Crystal record: VFe6Ni7 (P4/mmm)

VFe6Ni7 was built from MnFe6Ni7 (P4/mmm; itself made from NiFe by substitution) by replacing Mn by V.

PBEsol: plane-wave DFT (VASP), gave the structure
PET-OMat-S: machine-learned potential, relaxed for itself
r2SCAN: meta-GGA DFT (VASP), at the PBEsol geometry
BEEF-vdW: plane-wave DFT (VASP), at the PBEsol geometry

Computing times, on virtual CPUs of a shared Intel Xeon server
Method | k-points | One run
PBEsol (VASP) | 12×12×1 | 4.7 min on 12 CPUs
BEEF-vdW (VASP) | 12×12×1 | 19 min on 2 CPUs
r2SCAN (VASP) | 12×12×1 | 39 min on 12 CPUs
PET-OMat-S | n/a | under 1 s on 1 CPU
One run is the wall time to compute the 14-atom cell from scratch, at fixed geometry with those k-points, plus any analysis of its bands, orbitals and charges, which differs between methods.

BEEF-vdW is a GGA with nonlocal correlation for dispersion forces, fitted with surface chemistry in mind. The density of states is a broadened average over interpolated bands, and can be 20% or more from the value at the Fermi level itself. The spins were started parallel, and another order may lie lower.

The crystal is tetragonal (P4/mmm). Its primitive cell in extended XYZ format, in Å:
14
Lattice="2.4679 0 0 0 2.4679 0 0 0 24.9097" pbc="T T T"
V 0 0 0
Fe 0 0 3.622
Fe 0 0 7.153
Fe 0 0 10.687
Fe 0 0 14.223
Fe 0 0 17.757
Fe 0 0 21.287
Ni 1.234 1.234 1.85
Ni 1.234 1.234 5.385
Ni 1.234 1.234 8.92
Ni 1.234 1.234 12.455
Ni 1.234 1.234 15.99
Ni 1.234 1.234 19.525
Ni 1.234 1.234 23.059

Formation energy (eV/atom): PBEsol gives −0.069, PET-OMat-S gives −0.073
Spin moment per atom (μB): PBEsol gives 1.34, r2SCAN gives 1.48, BEEF-vdW gives 1.37
Volume per atom (Å³): PBEsol gives 10.84, PET-OMat-S gives 11.28
Bulk modulus (GPa): PET-OMat-S gives 173
Density of states within 0.4 eV of E_F (states/eV per atom): PBEsol gives 0.87, r2SCAN gives 0.62, BEEF-vdW gives 0.79

It has no band gap in PBEsol, and the states at the Fermi level are mainly Fe d and Ni d.

At 0 K, PET-OMat-S finds no imaginary vibration at the zone centre.